Relaxed structures: CaPdIn5

One point defect at a time was put into CaPdIn5: Pd vacancy; N interstitial. The perfect cell has 28 atoms. Its lattice was held, and the atoms relaxed.

CaPdIn5 (P4/mmm), relaxed in r2SCAN+rVV10:
{"group": "P4/mmm", "cell": {"a": 4.676, "c": 7.465}, "sites": [["Ca", "1a", 0, 0, 0], ["In", "1c", 0.5, 0.5, 0], ["In", "4i", 0, 0.5, 0.2976], ["Pd", "1b", 0, 0, 0.5]]}

A neutral Pd vacancy in CaPdIn5 (P4/mmm), 28-atom cell, relaxed in r2SCAN:
{"group": "I4/mmm", "cell": {"a": 9.406, "c": 15.055}, "sites": [["Ca", "4d", 0, 0.5, 0.25], ["Ca", "4e", 0, 0, 0.2517], ["In", "8f", 0.25, 0.25, 0.25], ["In", "16n", 0, 0.2415, 0.0979], ["In", "16n", 0, 0.2511, 0.3989], ["Pd", "2b", 0, 0, 0.5], ["Pd", "4c", 0, 0.5, 0]]}

A neutral Pd vacancy in CaPdIn5 (P4/mmm), 28-atom cell, relaxed in PBEsol:
{"group": "I4/mmm", "cell": {"a": 9.326, "c": 14.917}, "sites": [["Ca", "4d", 0, 0.5, 0.25], ["Ca", "4e", 0, 0, 0.2521], ["In", "8f", 0.25, 0.25, 0.25], ["In", "16n", 0, 0.2411, 0.0983], ["In", "16n", 0, 0.2512, 0.3985], ["Pd", "2b", 0, 0, 0.5], ["Pd", "4c", 0, 0.5, 0]]}

A neutral Pd vacancy in CaPdIn5 (P4/mmm), 28-atom cell, relaxed in r2SCAN+rVV10:
{"group": "I4/mmm", "cell": {"a": 9.351, "c": 14.929}, "sites": [["Ca", "4d", 0, 0.5, 0.25], ["Ca", "4e", 0, 0, 0.2518], ["In", "8f", 0.25, 0.25, 0.25], ["In", "16n", 0, 0.2412, 0.0981], ["In", "16n", 0, 0.2512, 0.3986], ["Pd", "2b", 0, 0, 0.5], ["Pd", "4c", 0, 0.5, 0]]}

A neutral N interstitial in CaPdIn5 (P4/mmm), 28-atom cell, relaxed in r2SCAN:
{"group": "Immm", "cell": {"a": 9.406, "b": 9.406, "c": 15.055}, "sites": [["Ca", "4g", 0, 0.2517, 0], ["Ca", "4h", 0, 0.2469, 0.5], ["In", "4e", 0.2494, 0, 0], ["In", "4f", 0.2461, 0, 0.5], ["In", "4i", 0, 0, 0.1484], ["In", "4i", 0, 0, 0.3471], ["In", "4j", 0, 0.5, 0.1537], ["In", "4j", 0, 0.5, 0.3545], ["In", "16o", 0.2487, 0.2496, 0.3506], ["N", "2d", 0, 0.5, 0], ["Pd", "8l", 0, 0.2523, 0.2485]]}

A neutral N interstitial in CaPdIn5 (P4/mmm), 28-atom cell, relaxed in PBEsol:
{"group": "Immm", "cell": {"a": 9.326, "b": 9.326, "c": 14.917}, "sites": [["Ca", "4g", 0, 0.2517, 0], ["Ca", "4h", 0, 0.2472, 0.5], ["In", "4e", 0.2492, 0, 0], ["In", "4f", 0.2452, 0, 0.5], ["In", "4i", 0, 0, 0.1482], ["In", "4i", 0, 0, 0.3481], ["In", "4j", 0, 0.5, 0.1542], ["In", "4j", 0, 0.5, 0.3551], ["In", "16o", 0.2492, 0.2495, 0.3511], ["N", "2d", 0, 0.5, 0], ["Pd", "8l", 0, 0.2519, 0.2492]]}

A neutral N interstitial in CaPdIn5 (P4/mmm), 28-atom cell, relaxed in r2SCAN+rVV10:
{"group": "Immm", "cell": {"a": 9.351, "b": 9.351, "c": 14.929}, "sites": [["Ca", "4g", 0, 0.251, 0], ["Ca", "4h", 0, 0.2472, 0.5], ["In", "4e", 0.2491, 0, 0], ["In", "4f", 0.2456, 0, 0.5], ["In", "4i", 0, 0, 0.1484], ["In", "4i", 0, 0, 0.3477], ["In", "4j", 0, 0.5, 0.1538], ["In", "4j", 0, 0.5, 0.355], ["In", "16o", 0.2489, 0.2494, 0.3509], ["N", "2d", 0, 0.5, 0], ["Pd", "8l", 0, 0.2523, 0.2488]]}
